Computed properties of La3Bi7 (Cmmm)

The starting structure is a calculated one from the Open Quantum Materials Database.

r2SCAN: meta-GGA DFT (our DFT code), gave the structure
HSE06: hybrid DFT (our DFT code), at the r2SCAN geometry
PBEsol: plane-wave DFT (our DFT code), relaxed for itself
r2SCAN+SOC: meta-GGA DFT (our DFT code), at the r2SCAN geometry

Computing times, on virtual CPUs of a shared AMD EPYC server
Method | k-points | One run
r2SCAN (our DFT code) | 7×7×7 | 1.7 min on 2 CPUs
r2SCAN (VASP) | 7×7×7 | not given
PBEsol (our DFT code) | 7×7×7 | 1.8 min on 1 CPU
r2SCAN+SOC (our DFT code) | 7×7×7 | 68 s on 6 CPUs
HSE06 (our DFT code) | 7×7×7 | 46 s on 16 CPUs
HISS (our DFT code) | 7×7×7 | 57 s on 16 CPUs
One run is the wall time to compute the 10-atom cell from scratch, at fixed geometry with those k-points, plus any analysis of its bands, orbitals and charges, which differs between methods.

HSE06 tends to make a metal's bands too wide and its moments too large, so a GGA is often nearer to measurement. The density of states is a broadened average over interpolated bands, and can be 20% or more from the value at the Fermi level itself.

Formation energy (eV/atom): r2SCAN gives −0.715, PBEsol gives −0.688
Volume per atom (Å³): r2SCAN gives 32.03, PBEsol gives 30.54
Bulk modulus (GPa): PBEsol gives 56
Density of states at E_F (states/eV per atom): r2SCAN gives 0.52, HSE06 gives 0.45, PBEsol gives 0.53, r2SCAN+SOC gives 0.59
Highest phonon at Γ (cm⁻¹): PBEsol gives 114

It has no band gap in r2SCAN. It has none in HSE06 or HISS either.

At 0 K, PBEsol finds no imaginary vibration at the zone centre, though the machine-learned potential PET-MAD-S 1.6 finds a vibration that is very soft or unstable.

The crystal is orthorhombic (Cmmm). Its primitive cell in extended XYZ format, in Å:
10
Lattice="4.895 0 0 0 0 4.87 2.4475 -13.4375 0" pbc="T T T"
La 0 0 0
La 2.447 -8.529 0
La 4.895 -4.908 0
Bi 2.447 0 2.435
Bi 2.447 -2.515 0
Bi 4.895 -10.923 0
Bi 2.447 -10.871 2.435
Bi 4.895 -2.567 2.435
Bi 2.447 -5.518 2.435
Bi 4.895 -7.919 2.435